Tetragonal La3CoBi from first principles

The starting structure is a calculated one from the Open Quantum Materials Database.

The geometry is from r2SCAN (our DFT code, 500 eV cutoff) under symmetry constraints. Single-point runs followed with the hybrid HSE06 (our DFT code). Values from PBEsol (our DFT code) follow a separate relaxation.

Computing times, on virtual CPUs of a shared AMD EPYC server
Method | k-points | One run
r2SCAN (our DFT code) | 6×6×6 | 94 s on 1 CPU
r2SCAN (VASP) | 6×6×6 | not given
PBEsol (our DFT code) | 6×6×6 | 53 s on 1 CPU
TASK (VASP) | 6×6×6 | not given
r2SCAN (our DFT code, second run) | 6×6×6 | 84 s on 1 CPU
HSE06 (our DFT code) | 6×6×6 | 68 s on 12 CPUs
One run is the wall time to compute the 10-atom cell from scratch, at fixed geometry with those k-points, plus any analysis of its bands, orbitals and charges, which differs between methods.

The properties listed below are for a state with no moment on Co. HSE06 tends to make a metal's bands too wide and its moments too large, so a GGA is often nearer to measurement. The density of states is a broadened average over interpolated bands, and can be 20% or more from the value at the Fermi level itself.

data_La3CoBi
_symmetry_space_group_name_H-M 'I4/mcm'
_symmetry_Int_Tables_number 140
_cell_length_a 7.579
_cell_length_b 7.579
_cell_length_c 10.548
_cell_angle_alpha 90
_cell_angle_beta 90
_cell_angle_gamma 90
loop_
_atom_site_label
_atom_site_fract_x
_atom_site_fract_y
_atom_site_fract_z
Co1 0 0.5 0
La1 0 0.5 0.25
La2 0.2309 0.2691 0
Bi1 0 0 0.25

The machine-learned potential MACE-MPA-0 relaxes the crystal into a higher symmetry, or very nearly so.

Formation energy (eV/atom): r2SCAN gives −0.548, PBEsol gives −0.497
Volume per atom (Å³): r2SCAN gives 30.29, PBEsol gives 28.85
Density of states at E_F (states/eV per atom): r2SCAN gives 0.57, HSE06 gives 0.44, PBEsol gives 0.70

It has no band gap in r2SCAN. It has none in HSE06 either.